Computed properties of WMoTe4 (Cc)

This crystal was derived from WMoSe4 (Cc; itself made from MoSe2 by substitution) by replacing Se by Te.

VASP relaxed the cell in rev-vdW-DF2, with PBE PAW potentials (Mo_sv, Te, W_sv), a 450 eV cutoff, Gaussian smearing of 0.02 eV. That geometry also served for the hybrid PBE0@PBE (GPAW) and r2SCAN+rVV10 (VASP).

Computing times, on virtual CPUs of a shared server
Method | k-points | One run
rev-vdW-DF2 (VASP) | 4×4×4 | not given
r2SCAN+rVV10 (VASP) | 4×4×4 | not given
PBE0@PBE (GPAW) | 2×2×3 | 2.6 min on 4 CPUs
One run is the wall time to compute the 12-atom cell from scratch, at fixed geometry with those k-points, plus any analysis of its bands, orbitals and charges, which differs between methods.

The PBE0@PBE k-mesh misses a band edge, which was reached by a step of 0.08 eV along the rev-vdW-DF2 bands. Spin-orbit coupling is left out of the properties listed below, though the crystal holds Te and W.

data_WMoTe4
_symmetry_space_group_name_H-M 'Cc'
_symmetry_Int_Tables_number 9
_cell_length_a 14.708
_cell_length_b 7.083
_cell_length_c 6.135
_cell_angle_alpha 90
_cell_angle_beta 106.14
_cell_angle_gamma 90
loop_
_atom_site_label
_atom_site_fract_x
_atom_site_fract_y
_atom_site_fract_z
Te1 0.0035 0.6256 0.4188
Te2 0.2468 0.1256 0.2478
Te3 0.0037 0.1244 0.4193
Te4 0.2465 0.6244 0.2478
Mo1 0.3752 0.3756 0.1661
W1 0.3753 0.1257 0.6676

Method | Band gap (eV) | Formation energy (eV/atom) | Volume per atom (Å³) | Harmonic-mean hole mass (m_e)
rev-vdW-DF2 | 0.81 | −0.151 | 25.58 | 1.44
PBE0@PBE | 1.86 | n/a | n/a | n/a
r2SCAN+rVV10 | 0.92 | n/a | n/a | 1.33

In rev-vdW-DF2 the gap is indirect; the valence edge is mainly Mo d and W d; the conduction edge is mainly Mo d and W d.